Computed properties of Mg4NiPd2Ag (R-3m)

This crystal was modelled from Mg4RhPd2Ag (R-3m) by replacing Rh by Ni.

r2SCAN: meta-GGA DFT (VASP), gave the structure
PET-OMat-S: machine-learned potential, relaxed for itself

Computing times, on virtual CPUs of a shared Intel Xeon server
Method | k-points | One run
r2SCAN (VASP) | 9×9×9 | 1.9 min on 8 CPUs
PET-OMat-S | n/a | under 1 s on 1 CPU
One run is the wall time to compute the 8-atom cell from scratch, at fixed geometry with those k-points, plus any analysis of its bands, orbitals and charges, which differs between methods.

The properties listed below are for a state with no moment on Ni. Optical values are for the mean permittivity over polarisations, from direct transitions, broadened by 0.1 eV or more, and lack excitons, local fields and phonons. They have a k-mesh of their own (14×14×14), which can leave them a few per cent off. Free electrons have Gaussian fillings of 0.2 eV here, and an assumed damping of 0.1 eV. In tests on known metals, the reflectance of orange or red light was typically 5 points off, but up to 30 in coloured ones such as copper and gold. In tests on known crystals, the index and extinction at 193 nm were typically 0.1 off, and at times 0.6. The density of states is a broadened average over interpolated bands, and can be 20% or more from the value at the Fermi level itself.

The crystal is trigonal, R-3m (No. 166, hexagonal axes), with a = 4.464 Å, c = 21.908 Å. Its sites are Mg 6c (0, 0, 0.1204), 6c (0, 0, 0.3712); Ni 3a (0, 0, 0); Pd 6c (0, 0, 0.2496); Ag 3b (0, 0, 1/2).

Property | r2SCAN | PET-OMat-S
Formation energy (eV/atom) | −0.426 | −0.446
Volume per atom (Å³) | 15.75 | 16.24
Reflectance at 589 nm (%) | 69.3 | n/a
Refractive index at 589 nm | 1.37 | n/a
Extinction coefficient at 193 nm | 1.31 | n/a
Bulk modulus (GPa) | n/a | 83
Density of states at E_F (states/eV per atom) | 0.41 | n/a

It has no band gap in r2SCAN.

At 0 K, PET-OMat-S finds no imaginary vibration in a supercell of 64 atoms.